Relaxed structures: Cd2ZnSSe2

In Cd2ZnSSe2, one Zn atom in 6 was replaced by Mg, Cu or Ga. All runs used one cell of 36 atoms, in which the atoms and the lattice relaxed.

Mg substituting for Zn in Cd2ZnSSe2 (Cmc21), 1 in 6, relaxed in r2SCAN:
36
Lattice="0 7.2201 6.7656 -6.2974 -3.6076 6.763 6.2974 -3.6076 6.763" pbc="T T T"
S 0 2.57 2.489
Se -1.964 -1.293 2.664
Se 1.964 -1.293 2.664
S 0 -2.576 5.846
S 0 4.651 5.861
Se -4.346 -2.314 6.039
Se 4.346 -2.314 6.039
Se -1.962 1.3 6.044
Se 1.962 1.3 6.044
Cd -2.011 -1.263 6.733
Cd 2.011 -1.263 6.733
Zn 0 2.539 6.873
S 0 -4.719 9.185
S 0 2.577 9.231
Se -2.026 -1.253 9.387
Se 2.026 -1.253 9.387
Se -4.34 2.318 9.442
Se 4.34 2.318 9.442
Cd -2.008 1.283 10.138
Cd 2.008 1.283 10.138
Cd -4.308 -2.344 10.151
Cd 4.308 -2.344 10.151
Mg 0 -2.533 10.256
Zn 0 4.685 10.254
S 0 -2.563 12.703
Se -1.972 1.291 12.794
Se 1.972 1.291 12.794
Cd -4.294 2.351 13.53
Cd 4.294 2.351 13.53
Cd -2.014 -1.253 13.555
Cd 2.014 -1.253 13.555
Zn 0 2.514 13.605
Zn 0 -4.684 13.67
Cd -2.005 1.257 16.909
Cd 2.005 1.257 16.909
Zn 0 -2.536 17.031

Mg substituting for Zn in Cd2ZnSSe2 (Cmc21), 1 in 6, relaxed in PBEsol:
36
Lattice="0 7.1648 6.7246 -6.2402 -3.5795 6.7215 6.2402 -3.5795 6.7215" pbc="T T T"
S 0 2.546 2.481
Se -1.948 -1.28 2.642
Se 1.948 -1.28 2.642
S 0 -2.552 5.811
S 0 4.62 5.829
Se -4.306 -2.298 5.997
Se 4.306 -2.298 5.997
Se -1.947 1.287 6.004
Se 1.947 1.287 6.004
Cd -1.993 -1.254 6.69
Cd 1.993 -1.254 6.69
Zn 0 2.522 6.834
S 0 -4.695 9.123
S 0 2.554 9.176
Se -2.015 -1.236 9.32
Se 2.015 -1.236 9.32
Se -4.298 2.304 9.382
Se 4.298 2.304 9.382
Cd -4.268 -2.327 10.093
Cd 4.268 -2.327 10.093
Cd -1.989 1.274 10.076
Cd 1.989 1.274 10.076
Mg 0 -2.519 10.202
Zn 0 4.648 10.194
S 0 -2.539 12.643
Se -1.958 1.278 12.709
Se 1.958 1.278 12.709
Cd -4.255 2.336 13.448
Cd 4.255 2.336 13.448
Cd -1.998 -1.241 13.476
Cd 1.998 -1.241 13.476
Zn 0 2.495 13.519
Zn 0 -4.649 13.596
Cd -1.987 1.249 16.807
Cd 1.987 1.249 16.807
Zn 0 -2.517 16.932

Cu substituting for Zn in Cd2ZnSSe2 (Cmc21), 1 in 6, spin-polarized, relaxed in r2SCAN:
36
Lattice="0 7.1839 6.7602 -6.2517 -3.5871 6.7551 6.2517 -3.5871 6.7551" pbc="T T T"
S 0 2.554 2.479
Se -1.955 -1.279 2.651
Se 1.955 -1.279 2.651
S 0 -2.56 5.826
S 0 4.629 5.845
Se -4.308 -2.292 6.035
Se 4.308 -2.292 6.035
Se -1.956 1.292 6.031
Se 1.956 1.292 6.031
Cd -1.981 -1.256 6.762
Cd 1.981 -1.256 6.762
Zn 0 2.528 6.861
S 0 -4.578 9.203
S 0 2.567 9.212
Se -1.879 -1.306 9.41
Se 1.879 -1.306 9.41
Se -4.298 2.311 9.426
Se 4.298 2.311 9.426
Cd -4.231 -2.317 10.132
Cd 4.231 -2.317 10.132
Cd -1.976 1.241 10.131
Cd 1.976 1.241 10.131
Zn 0 4.665 10.242
Cu 0 -2.566 10.291
S 0 -2.555 12.586
Se -1.947 1.286 12.785
Se 1.947 1.286 12.785
Cd -1.967 -1.26 13.525
Cd 1.967 -1.26 13.525
Cd -4.26 2.343 13.513
Cd 4.26 2.343 13.513
Zn 0 -4.627 13.637
Zn 0 2.527 13.628
Cd -1.966 1.287 16.893
Cd 1.966 1.287 16.893
Zn 0 -2.517 17.005

Cu substituting for Zn in Cd2ZnSSe2 (Cmc21), 1 in 6, spin-polarized, relaxed in PBEsol (doubtful):
36
Lattice="0 7.1179 6.7094 -6.1964 -3.5549 6.7051 6.1964 -3.5549 6.7051" pbc="T T T"
S 0 2.531 2.458
Se -1.935 -1.264 2.629
Se 1.935 -1.264 2.629
S 0 -2.527 5.793
S 0 4.591 5.804
Se -4.269 -2.271 5.981
Se 4.269 -2.271 5.981
Se -1.939 1.278 5.983
Se 1.939 1.278 5.983
Cd -1.969 -1.243 6.729
Cd 1.969 -1.243 6.729
Zn 0 2.506 6.819
S 0 -4.531 9.143
S 0 2.531 9.153
Se -1.865 -1.308 9.349
Se 1.865 -1.308 9.349
Se -4.258 2.295 9.349
Se 4.258 2.295 9.349
Cd -4.195 -2.289 10.054
Cd 4.195 -2.289 10.054
Cd -1.964 1.215 10.051
Cd 1.964 1.215 10.051
Cu 0 -2.552 10.216
Zn 0 4.616 10.176
S 0 -2.526 12.475
Se -1.931 1.272 12.684
Se 1.931 1.272 12.684
Cd -1.946 -1.254 13.421
Cd 1.946 -1.254 13.421
Cd -4.223 2.323 13.414
Cd 4.223 2.323 13.414
Zn 0 -4.576 13.534
Zn 0 2.506 13.535
Cd -1.946 1.28 16.761
Cd 1.946 1.28 16.761
Zn 0 -2.492 16.881

Ga substituting for Zn in Cd2ZnSSe2 (Cmc21), 1 in 6, relaxed in r2SCAN:
36
Lattice="0 7.2333 6.7516 -6.315 -3.6214 6.7566 6.315 -3.6214 6.7566" pbc="T T T"
S 0 2.584 2.451
Se -1.969 -1.307 2.665
Se 1.969 -1.307 2.665
S 0 -2.576 5.848
S 0 4.652 5.843
Se -4.345 -2.329 6.046
Se 4.345 -2.329 6.046
Se -1.964 1.298 6.04
Se 1.964 1.298 6.04
Cd -2.01 -1.265 6.726
Cd 2.01 -1.265 6.726
Zn 0 2.546 6.865
S 0 -4.657 9.242
S 0 2.577 9.221
Se -1.975 -1.298 9.424
Se 1.975 -1.298 9.424
Se -4.358 2.302 9.405
Se 4.358 2.302 9.405
Cd -4.343 -2.373 10.137
Cd 4.343 -2.373 10.137
Cd -2.011 1.303 10.142
Cd 2.011 1.303 10.142
Ga 0 -2.526 10.209
Zn 0 4.689 10.234
S 0 -2.585 12.572
Se -1.966 1.299 12.802
Se 1.966 1.299 12.802
Cd -2.026 -1.26 13.508
Cd 2.026 -1.26 13.508
Cd -4.314 2.338 13.511
Cd 4.314 2.338 13.511
Zn 0 -4.727 13.613
Zn 0 2.545 13.597
Cd -2.028 1.229 16.896
Cd 2.028 1.229 16.896
Zn 0 -2.56 17.005

Ga substituting for Zn in Cd2ZnSSe2 (Cmc21), 1 in 6, relaxed in PBEsol:
36
Lattice="0 7.1779 6.7074 -6.2558 -3.593 6.7116 6.2558 -3.593 6.7116" pbc="T T T"
S 0 2.56 2.439
Se -1.952 -1.294 2.642
Se 1.952 -1.294 2.642
S 0 -2.553 5.811
S 0 4.62 5.808
Se -4.301 -2.314 6.002
Se 4.301 -2.314 6.002
Se -1.946 1.284 5.997
Se 1.946 1.284 5.997
Cd -1.989 -1.256 6.684
Cd 1.989 -1.256 6.684
Zn 0 2.528 6.823
S 0 -4.63 9.181
S 0 2.555 9.163
Se -4.316 2.288 9.338
Se 4.316 2.288 9.338
Se -1.968 -1.278 9.355
Se 1.968 -1.278 9.355
Ga 0 -2.503 10.143
Cd -4.304 -2.357 10.072
Cd 4.304 -2.357 10.072
Cd -1.991 1.296 10.077
Cd 1.991 1.296 10.077
Zn 0 4.653 10.17
S 0 -2.561 12.499
Se -1.95 1.286 12.714
Se 1.95 1.286 12.714
Cd -2.008 -1.25 13.418
Cd 2.008 -1.25 13.418
Cd -4.274 2.321 13.422
Cd 4.274 2.321 13.422
Zn 0 -4.689 13.525
Zn 0 2.527 13.513
Cd -2.009 1.221 16.786
Cd 2.009 1.221 16.786
Zn 0 -2.541 16.896
